Sn3SSeTe (C2/m)

This crystal was built from Ge3SSeTe (Imm2; itself made from GeSe by substitution) by replacing Ge by Sn, then rearranging the Se and Te atoms into a pattern of space group C2.

Method
Our DFT code relaxed the cell in r2SCAN, with our DFT code's soft PAW datasets, plane waves to 500 eV, Gaussian smearing of 0.02 eV. A copy was also relaxed with PBEsol (our DFT code) and the machine-learned potential PET-OMAD-S.

Computing times, on virtual CPUs of a shared Intel Xeon server
Method | k-points | One run
r2SCAN (our DFT code) | 4×4×4 | 1.8 min on 6 CPUs
r2SCAN (VASP) | 4×4×4 | not given
PBEsol (our DFT code) | 4×4×4 | 77 s on 4 CPUs
r2SCAN+rVV10 (our DFT code) | 4×4×4 | 4.2 min on 1 CPU
PET-OMAD-S | n/a | under 1 s on 1 CPU
One run is the wall time to compute the 12-atom cell from scratch, at fixed geometry with those k-points, plus any analysis of its bands, orbitals and charges, which differs between methods.

A machine-learned potential finds that this structure, once disturbed, distorts and gains at least 9 meV per atom. The formation energy's elemental references include the S8 molecule. A review of the runs doubts the formation energy and volume per atom from r2SCAN (our DFT code), as the cell's symmetry or starting geometry may have kept it from a lower structure.

Structure
data_Sn3SSeTe
_symmetry_space_group_name_H-M 'C2/m'
_symmetry_Int_Tables_number 12
_cell_length_a 7.44
_cell_length_b 12.904
_cell_length_c 7.462
_cell_angle_alpha 90
_cell_angle_beta 109.88
_cell_angle_gamma 90
loop_
_atom_site_label
_atom_site_fract_x
_atom_site_fract_y
_atom_site_fract_z
S1 0 0.5 0.5
S2 0 0 0
Sn1 0.2562 0.1554 0.2708
Sn2 0.228 0 0.7602
Se1 0 0.1797 0.5
Te1 0 0.3336 0

Stability
At 0 K, PET-OMAD-S finds it unstable, with imaginary vibration at the zone centre (down to 77i cm⁻¹). In r2SCAN another ordering, of space group C2, lies 3 meV/atom lower.

Properties
Property | r2SCAN | PBEsol | PET-OMAD-S
Formation energy (eV/atom) | −0.336 | −0.381 | −0.380
Volume per atom (Å³) | 28.07 | 26.91 | 26.95
Bulk modulus (GPa) | n/a | n/a | 50

It has no band gap in r2SCAN. The hybrid r2SCANh in the program VASP has no result, as it ends with partly filled bands, in which exact exchange at long range can trap a run. The hybrid HSE06 in our DFT code has no result, as its electronic state failed the program's own checks.